Relaxed structures: GaSe

Sheets with different numbers of (0001) layers were taken from layered GaSe, stacked as in the bulk. Each sheet stands free in vacuum, and its atoms and in-plane lattice relaxed.

A sheet of GaSe (P-6m2), 2 layers, relaxed in PBE+D3(BJ) (VASP):
8
Lattice="3.7711 0 0 -1.8856 3.2659 0 0 0 25.752" pbc="T T F"
Se 1.886 1.089 6.495
Ga 0 0 7.679
Ga 0 0 10.125
Se 1.886 1.089 11.304
Se 0 2.177 14.446
Ga 1.886 1.089 15.627
Ga 1.886 1.089 18.072
Se 0 2.177 19.256

A sheet of GaSe (P-6m2), 3 layers, relaxed in PBE+D3(BJ) (VASP):
12
Lattice="3.7721 0 0 -1.886 3.2667 0 0 0 33.6849" pbc="T T F"
Se 1.886 1.089 6.505
Ga 0 0 7.688
Ga 0 0 10.134
Se 1.886 1.089 11.313
Se 0 2.178 14.441
Ga 1.886 1.089 15.621
Ga 1.886 1.089 18.064
Se 0 2.178 19.244
Se 1.886 1.089 22.372
Ga 0 0 23.551
Ga 0 0 25.997
Se 1.886 1.089 27.18
